Relaxed structures: GeO2

In GeO2, one Ge atom in 8 was replaced by Ti, Ga or Sb. All runs used one cell of 24 atoms, in which the atoms and the lattice relaxed.

Ti substituting for Ge in GeO2 (P42/mnm), 1 in 8, relaxed in PBEsol (Quantum ESPRESSO):
{"group": "Immm", "cell": {"a": 6.286, "b": 6.302, "c": 11.584}, "sites": [["Ge", "2b", 0, 0.5, 0.5], ["Ge", "4i", 0, 0, 0.1246], ["Ge", "4i", 0, 0, 0.3738], ["Ge", "4j", 0, 0.5, 0.2514], ["O", "4g", 0, 0.1909, 0], ["O", "4h", 0, 0.1926, 0.5], ["O", "8l", 0, 0.1943, 0.2488], ["O", "8m", 0.1934, 0.5, 0.3758], ["O", "8m", 0.1966, 0.5, 0.1284], ["Ti", "2d", 0, 0.5, 0]]}

Sb substituting for Ge in GeO2 (P42/mnm), 1 in 8, relaxed in PBEsol (Quantum ESPRESSO):
{"group": "Immm", "cell": {"a": 6.357, "b": 6.379, "c": 11.814}, "sites": [["Ge", "2b", 0, 0.5, 0.5], ["Ge", "4i", 0, 0, 0.128], ["Ge", "4i", 0, 0, 0.3734], ["Ge", "4j", 0, 0.5, 0.2561], ["O", "4g", 0, 0.1842, 0], ["O", "4h", 0, 0.1909, 0.5], ["O", "8l", 0, 0.1944, 0.2496], ["O", "8m", 0.1933, 0.5, 0.3771], ["O", "8m", 0.1996, 0.5, 0.1344], ["Sb", "2d", 0, 0.5, 0]]}
